Computed properties of BaScGeSi (Amm2)

The starting structure is that of ScGe (Cmcm), with half of the Sc replaced by Ba and half of the Ge replaced by Si in one ordered arrangement.

How was it computed?
PBE: plane-wave DFT (GPAW), gave the structure
MACE-MPA-0: machine-learned potential, relaxed for itself

Computing times, on virtual CPUs of a shared server
Method | k-points | One run
PBE (GPAW) | 10×10×10 | 2.3 min on 4 CPUs
MACE-MPA-0 | n/a | under 1 s on 1 CPU
One run is the wall time to compute the 4-atom cell from scratch, at fixed geometry with those k-points, plus any analysis of its bands, orbitals and charges, which differs between methods.

The density of states is a broadened average over interpolated bands, and can be 20% or more from the value at the Fermi level itself. The Fermi velocity is from interpolated bands, which at times puts it 10 to 20% too low.

Where are the atoms?
{"space_group": "Amm2 (No. 38)", "abc_angstrom": [3.868, 4.258, 13.183], "angles": [90, 90, 90], "sites": [["Si", "2a", 0, 0, 0.5898], ["Sc", "2b", 0.5, 0, 0.1031], ["Ge", "2b", 0.5, 0, 0.4649], ["Ba", "2a", 0, 0, 0.8422]]}

What does the calculation predict?
Property | PBE | MACE-MPA-0
Formation energy (eV/atom) | −0.470 | −0.483
Volume per atom (Å³) | 27.14 | 27.21
Bulk modulus (GPa) | n/a | 38
Density of states at E_F (states/eV per atom) | 0.78 | n/a
Mean Fermi velocity (10⁵ m/s) | 2.7 | n/a

It has no band gap in PBE.

What is known of its stability?
At 0 K, MACE-MPA-0 finds no imaginary vibration in a supercell of 64 atoms.